Relaxed structures: Y2Rh2Zn

Films of Y2Rh2Zn with (010) faces were cut to different thicknesses. Each has the bulk's composition, and bare surfaces. Indices refer to the conventional cell of the ordered crystal (Immm). The in-plane lattice was held at the bulk's, and all atoms relaxed.

Y2Rh2Zn (Immm), relaxed in r2SCAN+D3(BJ):
{"group": "Immm", "cell": {"a": 4.092, "b": 5.834, "c": 8.157}, "sites": [["Rh", "4g", 0, 0.263, 0], ["Y", "4i", 0, 0, 0.2974], ["Zn", "2b", 0, 0.5, 0.5]]}

The (010) surface of Y2Rh2Zn (Immm), 5.8 Å film, relaxed in r2SCAN:
10
Lattice="8.2107 0 0 0 4.1087 0 0 0 18.6177" pbc="T T F"
Rh 0 0 6.893
Y 1.7 2.054 7.741
Y 6.51 2.054 7.741
Zn 4.105 0 7.955
Rh 4.105 2.054 9.199
Rh 0 0 9.419
Zn 0 2.054 10.663
Y 2.405 0 10.876
Y 5.806 0 10.876
Rh 4.105 2.054 11.725

The (010) surface of Y2Rh2Zn (Immm), 5.8 Å film, relaxed in PBEsol:
10
Lattice="8.1471 0 0 0 4.0943 0 0 0 18.6177" pbc="T T F"
Rh 0 0 6.917
Y 1.679 2.047 7.77
Y 6.468 2.047 7.77
Zn 4.074 0 7.933
Rh 4.074 2.047 9.193
Rh 0 0 9.424
Zn 0 2.047 10.685
Y 2.394 0 10.848
Y 5.753 0 10.848
Rh 4.074 2.047 11.701

The (010) surface of Y2Rh2Zn (Immm), 5.8 Å film, relaxed in r2SCAN+D3(BJ):
10
Lattice="8.1564 0 0 0 4.0917 0 0 0 18.6177" pbc="T T F"
Rh 0 0 6.877
Y 1.695 2.046 7.734
Y 6.462 2.046 7.734
Zn 4.078 0 7.962
Rh 4.078 2.046 9.214
Rh 0 0 9.404
Zn 0 2.046 10.656
Y 2.384 0 10.884
Y 5.773 0 10.884
Rh 4.078 2.046 11.741

The (010) surface of Y2Rh2Zn (Immm), 8.7 Å film, relaxed in r2SCAN:
15
Lattice="8.2107 0 0 0 4.1087 0 0 0 21.5083" pbc="T T F"
Rh 0 0 6.694
Y 1.672 2.054 7.706
Y 6.539 2.054 7.706
Zn 4.105 0 8.023
Rh 0 0 9.251
Rh 4.105 2.054 9.344
Y 2.381 0 10.754
Y 5.829 0 10.754
Zn 0 2.054 10.754
Rh 4.105 2.054 12.164
Rh 0 0 12.258
Zn 4.105 0 13.485
Y 1.672 2.054 13.802
Y 6.539 2.054 13.802
Rh 0 0 14.814

The (010) surface of Y2Rh2Zn (Immm), 8.7 Å film, relaxed in PBEsol:
15
Lattice="8.1471 0 0 0 4.0943 0 0 0 21.5083" pbc="T T F"
Rh 0 0 6.739
Y 1.657 2.047 7.752
Y 6.49 2.047 7.752
Zn 4.074 0 8.037
Rh 0 0 9.27
Rh 4.074 2.047 9.372
Y 2.366 0 10.754
Y 5.781 0 10.754
Zn 0 2.047 10.754
Rh 4.074 2.047 12.136
Rh 0 0 12.238
Zn 4.074 0 13.472
Y 1.657 2.047 13.756
Y 6.49 2.047 13.756
Rh 0 0 14.769

The (010) surface of Y2Rh2Zn (Immm), 8.7 Å film, relaxed in r2SCAN+D3(BJ):
15
Lattice="8.1564 0 0 0 4.0917 0 0 0 21.5083" pbc="T T F"
Rh 0 0 6.692
Y 1.667 2.046 7.706
Y 6.489 2.046 7.706
Zn 4.078 0 8.02
Rh 0 0 9.251
Rh 4.078 2.046 9.35
Y 2.368 0 10.754
Y 5.789 0 10.754
Zn 0 2.046 10.754
Rh 4.078 2.046 12.159
Rh 0 0 12.257
Zn 4.078 0 13.489
Y 1.667 2.046 13.802
Y 6.489 2.046 13.802
Rh 0 0 14.816

The (010) surface of Y2Rh2Zn (Immm), 11.6 Å film, relaxed in r2SCAN:
20
Lattice="8.2107 0 0 0 4.1087 0 0 0 24.3988" pbc="T T F"
Rh 0 0 6.758
Y 1.681 2.054 7.7
Y 6.53 2.054 7.7
Zn 4.105 0 7.945
Rh 0 0 9.307
Rh 4.105 2.054 9.256
Y 2.417 0 10.72
Y 5.793 0 10.72
Zn 0 2.054 10.777
Rh 4.105 2.054 12.042
Rh 0 0 12.356
Zn 4.105 0 13.622
Y 1.688 2.054 13.679
Y 6.523 2.054 13.679
Rh 0 0 15.143
Rh 4.105 2.054 15.092
Zn 0 2.054 16.454
Y 2.425 0 16.699
Y 5.786 0 16.699
Rh 4.105 2.054 17.641

The (010) surface of Y2Rh2Zn (Immm), 11.6 Å film, relaxed in PBEsol:
20
Lattice="8.1471 0 0 0 4.0943 0 0 0 24.3988" pbc="T T F"
Rh 0 0 6.824
Y 1.665 2.047 7.768
Y 6.482 2.047 7.768
Zn 4.074 0 7.979
Rh 0 0 9.348
Rh 4.074 2.047 9.305
Y 2.398 0 10.739
Y 5.749 0 10.739
Zn 0 2.047 10.803
Rh 4.074 2.047 12.038
Rh 0 0 12.36
Zn 4.074 0 13.595
Y 1.676 2.047 13.66
Y 6.471 2.047 13.66
Rh 0 0 15.094
Rh 4.074 2.047 15.051
Zn 0 2.047 16.42
Y 2.409 0 16.631
Y 5.738 0 16.631
Rh 4.074 2.047 17.575

The (010) surface of Y2Rh2Zn (Immm), 11.6 Å film, relaxed in r2SCAN+D3(BJ):
20
Lattice="8.1564 0 0 0 4.0917 0 0 0 24.3988" pbc="T T F"
Rh 0 0 6.757
Y 1.674 2.046 7.707
Y 6.482 2.046 7.707
Zn 4.078 0 7.954
Rh 0 0 9.308
Rh 4.078 2.046 9.273
Y 2.401 0 10.725
Y 5.756 0 10.725
Zn 0 2.046 10.777
Rh 4.078 2.046 12.048
Rh 0 0 12.351
Zn 4.078 0 13.621
Y 1.677 2.046 13.674
Y 6.479 2.046 13.674
Rh 0 0 15.126
Rh 4.078 2.046 15.091
Zn 0 2.046 16.445
Y 2.404 0 16.692
Y 5.753 0 16.692
Rh 4.078 2.046 17.641
